Relaxed structures: In2PBr

A uniaxial stress strained In2PBr along [100]. Positive strain is tensile. Indices refer to the conventional cell of the ordered crystal (Pmn21). The atoms and the rest of the lattice relaxed, so that the only stress is the imposed one.

In2PBr (Pmn21), -1.5% uniaxial strain along [100], relaxed in PBE+D3(BJ) (VASP):
{"group": "Pmn2_1", "cell": {"a": 3.799, "b": 11.209, "c": 5.517}, "sites": [["Br", "2a", 0, 0.0783, 0.8168], ["In", "2a", 0, 0.592, 0.8633], ["In", "2a", 0, 0.7457, 0.2706], ["P", "2a", 0, 0.3815, 0.0493]]}

In2PBr (Pmn21), +1.5% uniaxial strain along [100], relaxed in PBE+D3(BJ) (VASP):
{"group": "Pmn2_1", "cell": {"a": 3.915, "b": 11.188, "c": 5.433}, "sites": [["Br", "2a", 0, 0.0778, 0.8141], ["In", "2a", 0, 0.5882, 0.862], ["In", "2a", 0, 0.7489, 0.2674], ["P", "2a", 0, 0.379, 0.0566]]}

In2PBr (Pmn21), +3% uniaxial strain along [100], relaxed in PBE+D3(BJ) (VASP):
{"group": "Pmn2_1", "cell": {"a": 3.973, "b": 11.164, "c": 5.392}, "sites": [["Br", "2a", 0, 0.0769, 0.8129], ["In", "2a", 0, 0.5862, 0.861], ["In", "2a", 0, 0.7511, 0.2651], ["P", "2a", 0, 0.3776, 0.0609]]}

In2PBr (Pmn21), +3% uniaxial strain along [100], other dimensions held, relaxed in PBE+D3(BJ) (VASP):
{"group": "Pmn2_1", "cell": {"a": 3.973, "b": 11.195, "c": 5.478}, "sites": [["Br", "2a", 0, 0.079, 0.8056], ["In", "2a", 0, 0.5852, 0.8626], ["In", "2a", 0, 0.7485, 0.2663], ["P", "2a", 0, 0.378, 0.0655]]}
